Relaxed structures: Ta9ReSi17

A second Re atom was put on Si sites at different distances from the first, in Re-doped TaSi2. All runs used one cell of 27 atoms, in which the atoms and the lattice relaxed.

Ta9ReSi17 (C2), relaxed in r2SCAN:
{"group": "C2", "cell": {"a": 14.099, "b": 8.278, "c": 8.187, "beta": 124.59}, "sites": [["Re", "2a", 0, 0.163, 0], ["Si", "2a", 0, 0.8422, 0], ["Si", "4c", 0.0251, 0.4192, 0.7137], ["Si", "4c", 0.0319, 0.0817, 0.7292], ["Si", "4c", 0.1362, 0.5805, 0.6057], ["Si", "4c", 0.1438, 0.9211, 0.6209], ["Si", "4c", 0.1612, 0.335, 0.3265], ["Si", "4c", 0.1663, 0.6573, 0.3333], ["Si", "4c", 0.1866, 0.9228, 0.045], ["Si", "4c", 0.198, 0.5779, 0.0646], ["Ta", "2a", 0, 0.4994, 0], ["Ta", "4c", 0.0271, 0.7504, 0.7215], ["Ta", "4c", 0.1411, 0.2512, 0.6139], ["Ta", "4c", 0.1654, 0.9984, 0.3342], ["Ta", "4c", 0.1974, 0.2521, 0.0531]]}

Ta9ReSi17 (C2), relaxed in PBEsol:
{"group": "C2", "cell": {"a": 14.09, "b": 8.249, "c": 8.168, "beta": 124.73}, "sites": [["Re", "2a", 0, 0.1631, 0], ["Si", "2a", 0, 0.8413, 0], ["Si", "4c", 0.0255, 0.4192, 0.7143], ["Si", "4c", 0.0314, 0.082, 0.7286], ["Si", "4c", 0.1366, 0.5809, 0.6064], ["Si", "4c", 0.1432, 0.9205, 0.6198], ["Si", "4c", 0.1616, 0.3343, 0.3267], ["Si", "4c", 0.1663, 0.6584, 0.3334], ["Si", "4c", 0.1875, 0.9221, 0.0461], ["Si", "4c", 0.1973, 0.5787, 0.0635], ["Ta", "2a", 0, 0.4991, 0], ["Ta", "4c", 0.0271, 0.7503, 0.7215], ["Ta", "4c", 0.141, 0.2511, 0.6139], ["Ta", "4c", 0.1653, 0.9988, 0.3337], ["Ta", "4c", 0.1972, 0.252, 0.0529]]}

Ta9Re2Si16 (P1), close pair, relaxed in r2SCAN:
27
Lattice="-2.4157 4.1139 6.6797 -2.4319 -4.1681 6.7078 4.7632 -0.0131 6.6634" pbc="T T T"
Ta -1.124 -2.068 4.353
Si 1.163 -0.632 4.441
Si -1.144 0.635 4.472
Si -0.077 -1.359 6.681
Ta -2.415 -0.003 6.7
Si -0.03 1.291 6.682
Ta 2.286 -0.1 6.793
Si -1.315 -3.508 8.884
Ta 1.179 -2.097 8.88
Si -1.202 -0.715 8.926
Si 3.64 -0.666 8.878
Ta -1.215 2.036 8.902
Si 1.09 0.631 8.952
Ta -1.288 -2.096 11.138
Si -1.18 0.616 11.137
Ta 1.162 2.039 11.129
Si 1.137 -0.801 11.16
Si -3.775 -0.63 11.169
Re 1.073 -3.5 11.295
Re 2.388 -2.775 13.214
Si 0.028 -1.463 13.333
Ta -2.444 -0.055 13.388
Si -0.05 1.248 13.351
Si 2.329 2.865 13.354
Ta 1.111 -2.141 15.641
Si -1.182 -0.675 15.644
Si 1.073 0.587 15.563

Ta9Re2Si16 (P1), close pair, relaxed in PBEsol:
27
Lattice="-2.4103 4.0989 6.6721 -2.4231 -4.1517 6.7007 4.7397 -0.0154 6.6527" pbc="T T T"
Ta -1.125 -2.062 4.351
Si 1.163 -0.635 4.437
Si -1.151 0.64 4.468
Si -0.077 -1.363 6.672
Ta -2.408 -0.003 6.693
Si -0.034 1.296 6.674
Ta 2.276 -0.095 6.781
Si -1.307 -3.493 8.872
Ta 1.172 -2.091 8.873
Si -1.205 -0.714 8.915
Si 3.611 -0.671 8.87
Si 1.088 0.631 8.938
Ta -1.215 2.028 8.893
Ta -1.285 -2.089 11.123
Si 1.129 -0.797 11.144
Si -1.186 0.615 11.123
Ta 1.15 2.032 11.113
Si -3.753 -0.634 11.152
Re 1.07 -3.491 11.274
Re 2.369 -2.767 13.204
Si 0.012 -1.456 13.322
Si -0.057 1.251 13.333
Si 2.311 2.844 13.339
Ta -2.441 -0.054 13.372
Si 1.071 0.59 15.54
Ta 1.101 -2.135 15.615
Si -1.193 -0.679 15.624

Ta9Re2Si16 (C2), middle pair, relaxed in r2SCAN:
{"group": "C2", "cell": {"a": 14.272, "b": 8.28, "c": 8.167, "beta": 124.67}, "sites": [["Re", "4c", 0.0257, 0.8602, 0.1972], ["Si", "2b", 0, 0.2825, 0.5], ["Si", "2b", 0, 0.6074, 0.5], ["Si", "4c", 0.0295, 0.5321, 0.2274], ["Si", "4c", 0.1381, 0.0255, 0.1065], ["Si", "4c", 0.1448, 0.3664, 0.124], ["Si", "4c", 0.1627, 0.0991, 0.8337], ["Si", "4c", 0.1638, 0.7877, 0.8269], ["Si", "4c", 0.1882, 0.3652, 0.5478], ["Si", "4c", 0.1942, 0.0174, 0.5455], ["Ta", "2b", 0, 0.946, 0.5], ["Ta", "4c", 0.0268, 0.1976, 0.2181], ["Ta", "4c", 0.1476, 0.6939, 0.1121], ["Ta", "4c", 0.1653, 0.4418, 0.8342], ["Ta", "4c", 0.193, 0.695, 0.5523]]}

Ta9Re2Si16 (C2), middle pair, relaxed in PBEsol:
{"group": "C2", "cell": {"a": 14.256, "b": 8.247, "c": 8.148, "beta": 124.78}, "sites": [["Re", "4c", 0.0254, 0.8598, 0.1975], ["Si", "2b", 0, 0.282, 0.5], ["Si", "2b", 0, 0.6076, 0.5], ["Si", "4c", 0.0289, 0.5323, 0.2256], ["Si", "4c", 0.1385, 0.0256, 0.1076], ["Si", "4c", 0.1444, 0.366, 0.1232], ["Si", "4c", 0.1628, 0.1006, 0.8336], ["Si", "4c", 0.1638, 0.7869, 0.8269], ["Si", "4c", 0.188, 0.3646, 0.5476], ["Si", "4c", 0.1934, 0.0181, 0.5444], ["Ta", "2b", 0, 0.9461, 0.5], ["Ta", "4c", 0.0266, 0.1971, 0.2179], ["Ta", "4c", 0.1477, 0.694, 0.1121], ["Ta", "4c", 0.1654, 0.4418, 0.8342], ["Ta", "4c", 0.1926, 0.6953, 0.5514]]}

Ta9Re2Si16 (P1), far pair, relaxed in r2SCAN:
27
Lattice="-2.3638 4.1648 6.7033 -2.3675 -4.1109 6.6681 4.8087 0.0302 6.7137" pbc="T T T"
Si -1.107 0.673 4.448
Ta -1.187 -1.996 4.526
Si 1.157 -0.636 4.451
Ta 2.387 0.002 6.671
Si 0.021 1.34 6.692
Si -0.059 -1.334 6.779
Si -1.209 -3.422 8.912
Ta 1.279 -2.018 8.892
Si 3.701 -0.638 8.91
Si 1.183 0.706 8.925
Ta -1.124 2.131 8.917
Si -1.175 -0.588 8.958
Si 1.294 -3.434 11.11
Ta -1.176 -2.028 11.13
Si 1.17 -0.612 11.106
Ta 1.218 2.114 11.137
Si -3.628 -0.575 11.181
Si -1.161 0.71 11.175
Si 0.091 -1.315 13.333
Ta 2.441 0.021 13.333
Re 2.355 -2.819 13.417
Ta -2.35 0.037 13.421
Si 0.078 1.316 13.405
Si 2.426 2.801 13.373
Si -0.987 -0.552 15.585
Ta 1.265 -1.95 15.686
Re 1.349 0.832 15.695

Ta9Re2Si16 (P1), far pair, relaxed in PBEsol:
27
Lattice="-2.3553 4.144 6.6964 -2.3641 -4.0974 6.6638 4.788 0.0309 6.7051" pbc="T T T"
Si 1.158 -0.638 4.449
Si -1.114 0.673 4.445
Ta -1.181 -1.993 4.512
Ta 2.378 0.005 6.667
Si 0.018 1.337 6.686
Si -0.052 -1.341 6.764
Si -1.207 -3.407 8.903
Ta 1.269 -2.015 8.886
Si 3.674 -0.642 8.902
Si 1.183 0.708 8.914
Ta -1.126 2.117 8.911
Si -1.172 -0.591 8.951
Si 1.271 -3.416 11.111
Ta -1.18 -2.023 11.121
Si 1.165 -0.614 11.095
Ta 1.214 2.104 11.129
Si -3.613 -0.581 11.168
Si -1.157 0.711 11.167
Si 0.079 -1.325 13.325
Ta 2.425 0.013 13.323
Re 2.351 -2.795 13.393
Ta -2.349 0.034 13.405
Si 0.07 1.315 13.389
Si 2.414 2.789 13.364
Si -1.005 -0.561 15.575
Ta 1.254 -1.946 15.668
Re 1.328 0.811 15.665
